Computed properties of InGeSn4Te6 (C2/m)

This crystal was modelled from InSn2Te3 (P-3m1) by replacing 50% of the In by Ge in an ordered pattern.

Structure relaxed by r2SCAN in our DFT code. Relaxed separately: PBEsol (our DFT code) and the machine-learned potential PET-OMat-S.

Computing times, on virtual CPUs of a shared AMD EPYC server
Method | k-points | One run
r2SCAN (our DFT code) | 7×7×7 | 3.8 min on 4 CPUs
PBEsol (our DFT code) | 7×7×7 | 2.4 min on 2 CPUs
TM (VASP) | 7×7×7 | not given
r2SCAN+SOC (our DFT code) | 7×7×7 | 4.1 min on 12 CPUs
PET-OMat-S | n/a | under 1 s on 1 CPU
One run is the wall time to compute the 12-atom cell from scratch, at fixed geometry with those k-points, plus any analysis of its bands, orbitals and charges, which differs between methods.

The density of states is a broadened average over interpolated bands, and can be 20% or more from the value at the Fermi level itself.

Monoclinic, C2/m (No. 12), with a = 23.010 Å, b = 4.422 Å, c = 7.738 Å, β = 109.4°
Ge 2a (0, 0, 0)
In 2d (0, 1/2, 1/2)
Sn 4i (0.3363, 0, 0.002), 4i (0.1648, 0, 0.496)
Te 4i (0.2506, 0, 0.256), 4i (0.0805, 0, 0.757), 4i (0.5784, 0, 0.235)

At 0 K, r2SCAN finds it unstable, with imaginary vibration at the zone centre (down to 50i cm⁻¹), though PBEsol finds no imaginary vibration at the zone centre.

Formation energy (eV/atom): r2SCAN gives −0.228, PBEsol gives −0.247, PET-OMat-S gives −0.263
Volume per atom (Å³): r2SCAN gives 30.95, PBEsol gives 29.79, PET-OMat-S gives 31.64
Bulk modulus (GPa): PBEsol gives 48, PET-OMat-S gives 38
Density of states within 0.4 eV of E_F (states/eV per atom): r2SCAN gives 0.23, PBEsol gives 0.26
Shear modulus (GPa): PBEsol gives 26, PET-OMat-S gives 20
Debye temperature from elasticity (K): PBEsol gives 210, PET-OMat-S gives 188

It has no band gap in r2SCAN.